Computed properties of Au2CuAl (I-4m2)

Au2CuAl was modelled from Ag2CuAl (I-4m2; itself made from Cu by substitution) by replacing Ag by Au.

Structure relaxed by PBEsol in the program VASP. Relaxed separately: the machine-learned potential PET-MAD-S 1.6.

Computing times, on virtual CPUs of a shared server
Method | k-points | One run
PBEsol (VASP) | 12×12×12 | 73 s on 1 CPU
r2SCAN+rVV10 (VASP) | 12×12×12 | 3.5 min on 16 CPUs
PET-MAD-S 1.6 | n/a | under 1 s on 1 CPU
One run is the wall time to compute the 4-atom cell from scratch, at fixed geometry with those k-points, plus any analysis of its bands, orbitals and charges, which differs between methods.

The plasma energy is the unscreened one, from the bands' slopes on the Fermi surface, which was sampled on a fine grid of its own, and not on the k-mesh. It is not the plasmon's energy, which is shifted by transitions between bands. Among metals that have been measured, Drude fits to optical data mostly come within 10% of such values for simple and noble metals. They are up to about 40% lower for transition metals and their compounds, and lower still for strongly correlated ones. The mean over directions is a root mean square. Spin-orbit coupling can matter with Au: in tests on metals with 5d elements, it lowered the plasma energy by 5% typically and 17% at most. The product ρλ of resistivity and mean free path follows from the Fermi surface alone, which was sampled on a fine grid of its own, and not on the k-mesh. It assumes one mean free path λ for all electrons, and gives neither ρ nor λ by itself. The smaller it is, the less resistivity a thin film's or wire's surfaces add. As a guide to real films it is rough: among metals that have been measured, fits to resistivity against thickness match it for some, and are larger for most, at times tenfold. The mean over directions is a harmonic one, and can be far from the value in any one direction: here the values in the basal plane and along c differ by a factor of up to 1.5. Spin-orbit coupling can matter with Au: in tests on W and Pt, it raised ρλ by 10 to 25%.

data_Au2CuAl
_symmetry_space_group_name_H-M 'I-4m2'
_symmetry_Int_Tables_number 119
_cell_length_a 3.801
_cell_length_b 3.801
_cell_length_c 8.251
_cell_angle_alpha 90
_cell_angle_beta 90
_cell_angle_gamma 90
loop_
_atom_site_label
_atom_site_fract_x
_atom_site_fract_y
_atom_site_fract_z
Al1 0 0.5 0.25
Cu1 0 0 0.5
Au1 0 0 0
Au2 0.5 0 0.25

At 0 K, PBEsol finds no imaginary vibration at the zone centre.

Property | PBEsol | PET-MAD-S 1.6
Formation energy (eV/atom) | −0.289 | −0.224
Volume per atom (Å³) | 14.90 | 15.23
Drude plasma energy (mean over directions), in eV | 6.53 | n/a
Resistivity times mean free path, ρλ (mean over directions), in 10⁻¹⁶ Ω m² | 12.0 | n/a

It has no band gap in PBEsol.